Ca6SnGeN (F-43m)

This crystal was built from Ca6Sn2N (Fm-3m) by replacing 50% of the Sn by Ge in an ordered pattern.

VASP relaxed the cell in r2SCAN, with PBE PAW potentials (N, Ca_sv, Ge_d, Sn_d), a 520 eV cutoff, Gaussian smearing of 0.1 eV. A copy was also relaxed with PBEsol (VASP), the machine-learned potential MACE-MPA-0 and LAK (VASP).

Computing times, on virtual CPUs of a shared Intel Xeon server
Method | k-points | One run
r2SCAN (VASP) | 6×6×6 | 3.8 min on 2 CPUs
PBEsol (VASP) | 6×6×6 | 2.4 min on 1 CPU
LAK (VASP) | 6×6×6 | 4.3 min on 2 CPUs
MS-B86bl (VASP) | 6×6×6 | 4.1 min on 2 CPUs
MACE-MPA-0 | n/a | under 1 s on 1 CPU
One run is the wall time to compute the 9-atom cell from scratch, at fixed geometry with those k-points, plus any analysis of its bands, orbitals and charges, which differs between methods.

The density of states is a broadened average over interpolated bands, and can be 20% or more from the value at the Fermi level itself.

data_Ca6SnGeN
_symmetry_space_group_name_H-M 'F-43m'
_symmetry_Int_Tables_number 216
_cell_length_a 9.804
_cell_length_b 9.804
_cell_length_c 9.804
_cell_angle_alpha 90
_cell_angle_beta 90
_cell_angle_gamma 90
loop_
_atom_site_label
_atom_site_fract_x
_atom_site_fract_y
_atom_site_fract_z
N1 0 0 0
Ca1 0 0 0.2403
Ge1 0.25 0.25 0.75
Sn1 0.25 0.25 0.25

At 0 K, PBEsol finds it unstable, with imaginary vibration at the zone centre (down to 39i cm⁻¹).

Property | r2SCAN | PBEsol | MACE-MPA-0 | LAK
Formation energy (eV/atom) | −0.783 | −0.736 | −0.702 | −0.657
Volume per atom (Å³) | 26.18 | 25.36 | 26.67 | 26.67
Bulk modulus (GPa) | 41 | 40 | 45 | n/a
Density of states within 0.4 eV of E_F (states/eV per atom) | 0.50 | 0.50 | n/a | 0.53
Shear modulus (GPa) | 32 | 31 | 28 | n/a
Debye temperature from elasticity (K) | 351 | 348 | 333 | n/a

It has no band gap in r2SCAN. The hybrid HSE06 in the program VASP has no result, as it failed a test of convergence. The hybrid HSEsol in the program VASP has no result, as it failed a test of convergence.